Triclinic MoSeTe from first principles

MoSeTe was modelled from WSeTe (C2/m) by rearranging the Se and Te atoms into a pattern of space group P1, then replacing W by Mo.

How was it computed?
We optimised the atoms and lattice with plane-wave rev-vdW-DF2 in VASP. We then ran r2SCAN+D3(BJ) (VASP) on the result.

Computing times, on virtual CPUs of a shared Intel Xeon server
Method | k-points | One run
rev-vdW-DF2 (VASP) | 6×6×5 | 3.5 min on 16 CPUs
r2SCAN+D3(BJ) (VASP) | 6×6×5 | 5.1 min on 12 CPUs
One run is the wall time to compute the 12-atom cell from scratch, at fixed geometry with those k-points, plus any analysis of its bands, orbitals and charges, which differs between methods.

The density of states is a broadened average over interpolated bands, and can be 20% or more from the value at the Fermi level itself.

Where are the atoms?
The crystal is triclinic, P1 (No. 1), with a = 6.765 Å, b = 7.021 Å, c = 7.515 Å, α = 102.4°, β = 102.9°, γ = 118.8°. Its sites are Se (0.462, 0.305, 0.234), (0.545, 0.702, 0.782), (0.506, 0.163, 0.697), (0.005, 0.164, 0.696); Te (0.944, 0.287, 0.198), (0.064, 0.722, 0.814), (0.980, 0.824, 0.277), (0.483, 0.825, 0.275); Mo (0.724, 0.693, 0.523), (0.230, 0.693, 0.521), (0.777, 0.310, 0.493), (0.279, 0.310, 0.492).

What does the calculation predict?
Property | rev-vdW-DF2 | r2SCAN+D3(BJ)
Formation energy (eV/atom) | −0.395 | n/a
Volume per atom (Å³) | 23.52 | n/a
Density of states within 0.4 eV of E_F (states/eV per atom) | 0.33 | 0.27

It has no band gap in rev-vdW-DF2, and the states at the Fermi level are mainly Mo d and Se p.